Relaxed structures: PbTiO3

One point defect at a time was put into PbTiO3: O vacancy (1-fold site); Ti vacancy; Pb interstitial. The perfect cell has 30 atoms. Its lattice was held, and the atoms relaxed.

A neutral Ti vacancy in PbTiO3 (P4mm), 30-atom cell, relaxed in PBE (VASP):
29
Lattice="0 4.7608 -5.4331 0 4.7608 5.4331 8.1496 0 -2.7165" pbc="T T T"
Pb 5.11 5.311 -5.343
O 2.737 4.554 -4.677
O 6.871 2.424 -4.004
O 6.874 6.98 -3.95
O 4.179 6.714 -3.641
Pb 2.495 5.605 -2.791
Ti 5.366 7.748 -2.731
Ti 0.159 2.661 -2.602
Ti 5.467 2.672 -2.584
Pb 7.964 5.329 -2.625
O 0.603 4.419 -2.438
O 5.363 4.436 -2.144
O 4.18 1.778 -1.602
O 1.314 1.778 -1.549
O 1.345 7.829 -1.36
O 4.123 8.233 -1.385
O 6.743 2.169 -1.269
O 6.611 7.039 -1.3
O 3.104 5.679 -0.749
O 7.536 4.658 -0.16
Pb 5.402 5.618 -0.096
Ti 2.626 7.61 -0.03
Pb 0.134 0.696 0.072
Ti 7.933 2.902 0.104
O 1.257 6.952 1.222
O 4.21 7.01 1.171
O 1.148 2.167 1.645
O 5.417 4.601 1.861
Pb 2.79 5.227 2.579

A neutral Pb interstitial in PbTiO3 (P4mm), 30-atom cell, relaxed in PBE (VASP):
31
Lattice="0 4.7608 -5.4331 0 4.7608 5.4331 8.1496 0 -2.7165" pbc="T T T"
O 2.816 4.93 -5.504
Pb 5.638 5.423 -5.532
O 6.822 2.129 -4.419
O 6.737 7.325 -4.243
O 4.257 6.685 -3.948
O 5.44 4.196 -3.162
Pb 3.153 4.861 -3.06
Ti 5.473 2.439 -2.856
Ti 0.006 3.07 -2.79
Ti 5.453 7.916 -2.804
O 0.039 4.836 -2.529
Pb 7.093 5.545 -2.22
O 6.914 2.244 -1.592
O 6.842 8.044 -1.528
O 4.168 2.308 -1.418
O 1.338 7.644 -1.378
O 4.138 7.594 -1.448
O 1.388 2.647 -1.251
Pb 1.478 5.188 -0.643
Pb 0.042 0.678 -0.188
Ti 2.769 7.878 -0.225
Pb 5.051 5.359 0.015
Ti 2.819 2.414 0.226
O 3.083 4.102 0.712
O 3.934 7.011 1.179
O 1.434 2.007 1.446
O 1.328 7.329 1.367
O 0.023 4.556 2.394
O 5.335 4.962 2.363
Ti 0.048 2.815 2.643
Pb 2.561 5.632 2.697
